Orthorhombic Mo2AlB2 from first principles

Mo2AlB2 was built from Mn2AlB2 (Cmmm) by replacing Mn by Mo.

Our DFT code relaxed the cell in PBEsol, with our DFT code's soft PAW datasets, plane waves to 420 eV, Gaussian smearing of 0.1 eV. A copy was also relaxed with the machine-learned potential PET-OMat-S.

Computing times, on virtual CPUs of a shared Intel Xeon (Granite Rapids) server
Method | k-points | One run
PBEsol (our DFT code) | 13×13×13 | 2 min on 1 CPU
SCAN (VASP) | 13×13×13 | not given
PET-OMat-S | n/a | under 1 s on 1 CPU
One run is the wall time to compute the 5-atom cell from scratch, at fixed geometry with those k-points, plus any analysis of its bands, orbitals and charges, which differs between methods.

The density of states is a broadened average over interpolated bands, and can be 20% or more from the value at the Fermi level itself.

The crystal is orthorhombic (Cmmm). Its primitive cell in JSON:
{"lattice_angstrom": [[0.0, 0.0, -3.1182], [-3.0583, 0.0, 0.0], [-1.5292, 5.7336, 0.0]], "species": ["B", "B", "Al", "Mo", "Mo"], "fractional": [[0.0, 0.2071, 0.5858], [0.0, 0.7929, 0.4142], [0.0, 0.0, 0.0], [0.5, 0.6435, 0.713], [0.5, 0.3565, 0.287]]}

Property | Method and value
Formation energy (eV/atom) | PBEsol gives −0.501, PET-OMat-S gives −0.463
Volume per atom (Å³) | PBEsol gives 10.94, PET-OMat-S gives 11.10
Bulk modulus (GPa) | PBEsol gives 250, PET-OMat-S gives 249
Density of states at E_F (states/eV per atom) | PBEsol gives 0.39
Shear modulus (GPa) | PBEsol gives 144, PET-OMat-S gives 149
Debye temperature from elasticity (K) | PBEsol gives 662, PET-OMat-S gives 675
Highest phonon at Γ (cm⁻¹) | PBEsol gives 769, PET-OMat-S gives 727

It has no band gap in PBEsol, and the states at the Fermi level are mainly Mo d.

At 0 K, PBEsol finds no imaginary vibration at the zone centre.